Relaxed structures: AgGaSe2

One point defect at a time was put into AgGaSe2: Ag-on-Se antisite; Ar interstitial. The perfect cell has 32 atoms. Its lattice was held, and the atoms relaxed.

AgGaSe2 (P-4m2), relaxed in LDA (SIESTA):
{"group": "P-4m2", "cell": {"a": 3.932, "c": 6.19}, "sites": [["Ag", "1a", 0, 0, 0], ["Ga", "1c", 0.5, 0.5, 0.5], ["Se", "2g", 0, 0.5, 0.2682]]}

A neutral Ag-on-Se antisite in AgGaSe2 (P-4m2), 32-atom cell, spin-polarized, relaxed in r2SCAN (VASP):
{"group": "Fmm2", "cell": {"a": 15.819, "b": 15.819, "c": 12.699}, "sites": [["Ag", "4a", 0, 0, 0.7627], ["Ag", "8d", 0.1321, 0, 0.3737], ["Ag", "8d", 0.1495, 0, 0.8864], ["Ag", "16e", 0.1234, 0.2453, 0.3715], ["Ga", "8c", 0, 0.1214, 0.1245], ["Ga", "8c", 0, 0.1224, 0.6371], ["Ga", "16e", 0.2482, 0.1278, 0.6195], ["Se", "4a", 0, 0, 0.24], ["Se", "8b", 0.25, 0.25, 0.2357], ["Se", "8c", 0, 0.2438, 0.2354], ["Se", "8d", 0.2479, 0, 0.7293], ["Se", "16e", 0.1225, 0.1249, 0.5125], ["Se", "16e", 0.1245, 0.1281, 0.0097]]}

A neutral Ag-on-Se antisite in AgGaSe2 (P-4m2), 32-atom cell, spin-polarized, relaxed in PBEsol (VASP):
{"group": "Fmm2", "cell": {"a": 15.87, "b": 15.87, "c": 12.368}, "sites": [["Ag", "4a", 0, 0, 0.768], ["Ag", "8d", 0.1323, 0, 0.3732], ["Ag", "8d", 0.1489, 0, 0.8895], ["Ag", "16e", 0.1233, 0.2455, 0.3706], ["Ga", "8c", 0, 0.1204, 0.6376], ["Ga", "8c", 0, 0.1214, 0.1249], ["Ga", "16e", 0.2477, 0.1278, 0.6191], ["Se", "4a", 0, 0, 0.2438], ["Se", "8b", 0.25, 0.25, 0.2386], ["Se", "8c", 0, 0.2452, 0.237], ["Se", "8d", 0.2476, 0, 0.7315], ["Se", "16e", 0.1221, 0.1247, 0.5093], ["Se", "16e", 0.1245, 0.1292, 0.007]]}

A neutral Ag-on-Se antisite in AgGaSe2 (P-4m2), 32-atom cell, spin-polarized, relaxed in LDA (SIESTA) (doubtful):
{"group": "Fmm2", "cell": {"a": 15.728, "b": 15.728, "c": 12.38}, "sites": [["Ag", "4a", 0, 0, 0.7793], ["Ag", "8d", 0.1338, 0, 0.3727], ["Ag", "8d", 0.1518, 0, 0.8904], ["Ag", "16e", 0.1213, 0.2408, 0.3697], ["Ga", "8c", 0, 0.1156, 0.6426], ["Ga", "8c", 0, 0.1209, 0.1226], ["Ga", "16e", 0.2481, 0.1286, 0.6183], ["Se", "4a", 0, 0, 0.2441], ["Se", "8b", 0.25, 0.25, 0.2402], ["Se", "8c", 0, 0.2454, 0.2342], ["Se", "8d", 0.2482, 0, 0.7296], ["Se", "16e", 0.1208, 0.123, 0.5112], ["Se", "16e", 0.1246, 0.1314, 0.0038]]}

A neutral Ar interstitial in AgGaSe2 (P-4m2), 32-atom cell, relaxed in r2SCAN (VASP):
33
Lattice="0 7.9095 6.3497 -7.9095 0 6.3497 7.9095 0 6.3497" pbc="T T T"
Ga -1.816 2.13 3.301
Se -1.995 0.048 4.588
Se -1.8 4.08 4.727
Ag 3.867 3.709 6.233
Ag -3.875 0.063 6.462
Ag 0.221 3.71 6.494
Ag 5.063 0.137 7.065
Ar 2.145 0.282 7.065
Se -0.066 5.906 7.932
Se 7.864 2.008 7.965
Se -3.894 2.152 7.984
Se -0.08 1.86 8.242
Se -3.881 5.854 8.173
Se 4.075 2.205 8.374
Ga 2.018 5.896 9.17
Ga -5.925 1.94 9.28
Ga 5.891 5.938 9.531
Ga -2.026 2.109 9.571
Ga -5.892 5.917 9.596
Ga -1.913 5.926 9.553
Ga 1.915 2.01 9.653
Se 2.145 7.819 10.501
Se -2.224 0.056 10.895
Se -5.966 3.827 10.864
Se 1.933 4.098 10.879
Se -1.922 4.016 11.054
Ag 0.089 6.889 11.953
Ag 3.94 4.109 12.517
Ag 0.097 4.156 12.81
Se -3.831 5.809 14.246
Se 0.005 6.088 14.551
Se 2.031 7.899 17.4
Ag -0.144 7.902 18.857

A neutral Ar interstitial in AgGaSe2 (P-4m2), 32-atom cell, relaxed in PBEsol (VASP):
33
Lattice="0 7.9348 6.1838 -7.9348 0 6.1838 7.9348 0 6.1838" pbc="T T T"
Ga -1.814 2.113 3.21
Se -2.022 0.04 4.528
Se 5.612 0.038 4.463
Se -1.785 4.072 4.639
Ag 3.899 3.749 5.98
Ag -3.923 0.068 6.339
Ag 0.164 3.762 6.413
Ar 2.188 0.229 6.939
Ag 5.125 0.12 7.022
Se -3.907 2.19 7.738
Se -0.068 5.985 7.68
Se -3.872 5.836 7.94
Se -0.074 1.803 7.98
Se 4.097 2.252 8.108
Ga 2.03 5.905 8.899
Ga -5.946 1.946 9.028
Ga -2.019 2.087 9.316
Ga -1.9 5.932 9.328
Ga 5.906 5.94 9.284
Ga 1.931 2.009 9.396
Ga -5.912 5.92 9.355
Se 2.203 7.832 10.236
Se -6.05 3.828 10.628
Se 1.909 4.114 10.617
Se -1.875 3.997 10.803
Se -5.906 7.922 10.81
Ag 0.124 6.907 11.524
Ag -0.199 0.038 12.117
Ag 3.955 4.132 12.132
Ag 0.103 4.235 12.532
Se -3.839 5.8 13.815
Se -0.038 2.025 13.882
Se -0.002 6.198 14.147
